Relaxed structures: Pt3Al

In Pt3Al, every Al atom was replaced by Zn, Ga or In. Each began in the structure of Pt3Al, and the atoms and the lattice relaxed within its symmetry.

Pt3Ga (Pm-3m), held on the lattice of Pt3Al, relaxed in PBEsol (Quantum ESPRESSO):
{"group": "Pm-3m", "cell": {"a": 3.872}, "sites": [["Ga", "1a", 0, 0, 0], ["Pt", "3c", 0, 0.5, 0.5]]}
